Relaxed structures: AgCuCdGeSe4

In AgCuCdGeSe4, every Ge atom was replaced by Si, Sn or Pb. Each began in the structure of AgCuCdGeSe4, and the atoms and the lattice relaxed within its symmetry.

AgCuCdGeSe4 (I-4), relaxed in PBEsol:
{"group": "I-4", "cell": {"a": 5.845, "c": 11.281}, "sites": [["Ag", "2a", 0, 0, 0], ["Cd", "2d", 0, 0.5, 0.75], ["Cu", "2b", 0, 0, 0.5], ["Ge", "2c", 0, 0.5, 0.25], ["Se", "8g", 0.2162, 0.2533, 0.3796]]}

AgCuCdSiSe4 (I-4), relaxed in r2SCAN:
{"group": "I-4", "cell": {"a": 5.833, "c": 11.265}, "sites": [["Ag", "2a", 0, 0, 0], ["Cd", "2d", 0, 0.5, 0.75], ["Cu", "2b", 0, 0, 0.5], ["Se", "8g", 0.2054, 0.2622, 0.3735], ["Si", "2c", 0, 0.5, 0.25]]}

AgCuCdSnSe4 (I-4), relaxed in PBEsol:
{"group": "I-4", "cell": {"a": 5.935, "c": 11.591}, "sites": [["Ag", "2a", 0, 0, 0], ["Cd", "2d", 0, 0.5, 0.75], ["Cu", "2b", 0, 0, 0.5], ["Se", "8g", 0.2295, 0.2396, 0.3849], ["Sn", "2c", 0, 0.5, 0.25]]}

AgCuCdPbSe4 (I-4), relaxed in PBEsol:
{"group": "I-4", "cell": {"a": 6.011, "c": 11.648}, "sites": [["Ag", "2a", 0, 0, 0], ["Cd", "2d", 0, 0.5, 0.75], ["Cu", "2b", 0, 0, 0.5], ["Pb", "2c", 0, 0.5, 0.25], ["Se", "8g", 0.229, 0.7597, 0.6099]]}

AgCuCdSiSe4 (I-4), held on the lattice of AgCuCdGeSe4, relaxed in r2SCAN:
{"group": "I-4", "cell": {"a": 5.887, "c": 11.391}, "sites": [["Ag", "2a", 0, 0, 0], ["Cd", "2d", 0, 0.5, 0.75], ["Cu", "2b", 0, 0, 0.5], ["Se", "8g", 0.2047, 0.2628, 0.373], ["Si", "2c", 0, 0.5, 0.25]]}

AgCuCdSiSe4 (I-4), held on the lattice of AgCuCdGeSe4, relaxed in PBEsol:
{"group": "I-4", "cell": {"a": 5.844, "c": 11.284}, "sites": [["Ag", "2a", 0, 0, 0], ["Cd", "2d", 0, 0.5, 0.75], ["Cu", "2b", 0, 0, 0.5], ["Se", "8g", 0.2077, 0.2617, 0.3753], ["Si", "2c", 0, 0.5, 0.25]]}
